Computed properties of Rb2K2Zn2SiGe (Cm)

Rb2K2Zn2SiGe was modelled from RbKZnGe (Amm2) by replacing 50% of the Ge by Si in an ordered pattern, then rearranging the Si and Ge atoms into a pattern of space group Cm.

How was it computed?
The geometry is from r2SCAN (VASP, 500 eV cutoff) under symmetry constraints. Single-point runs followed with the hybrid HSE06 (VASP). Values from PBEsol (VASP) follow a separate relaxation.

Computing times, on virtual CPUs of a shared Intel Xeon server
Method | k-points | One run
r2SCAN (VASP) | 3×3×2 | not given
r2SCAN (GPAW) | 3×3×2 | 19 min on 8 CPUs
PBEsol (VASP) | 3×3×2 | not given
HSE06 (VASP) | 2×2×1 | not given
HSE12s (VASP) | 2×2×1 | not given
One run is the wall time to compute the 24-atom cell from scratch, at fixed geometry with those k-points, plus any analysis of its bands, orbitals and charges, which differs between methods.

Where are the atoms?
Monoclinic, Cm (No. 8), with a = 14.698 Å, b = 10.690 Å, c = 10.018 Å, β = 96.2°
K 4b (0.2353, 0.3329, 0.9704), 4b (0.0684, 0.1671, 0.6371), 4b (0.4024, 0.1669, 0.3051)
Zn 2a (0.7027, 0, 0.6541), 2a (0.0379, 0, 0.3221), 2a (0.3689, 0, 0.9888), 2a (0.5357, 0, 0.8199), 2a (0.8682, 0, 0.4895), 2a (0.2027, 0, 0.1565)
Si 2a (0.8607, 0, 0.7225), 2a (0.1959, 0, 0.3899), 2a (0.5442, 0, 0.5869)
Ge 2a (0.5301, 0, 0.0585), 2a (0.8763, 0, 0.2515), 2a (0.2077, 0, 0.9176)
Rb 4b (0.3326, 0.1676, 0.6653), 4b (0.1659, 0.3320, 0.3321), 4b (0.4986, 0.3324, 0.9984)

What does the calculation predict?
Property | r2SCAN | HSE06 | PBEsol
Band gap (eV) | 0.60 | 0.82 | 0.39
Formation energy (eV/atom) | −0.131 | n/a | −0.048
Volume per atom (Å³) | 32.60 | n/a | 31.70
Harmonic-mean electron mass (m_e) | 0.863 | n/a | n/a

In r2SCAN the gap is indirect; the valence edge is mainly Ge p and Si p.

What is known of its stability?
At 0 K, the machine-learned potential PET-MAD-S 1.6 finds no imaginary vibration at the zone centre.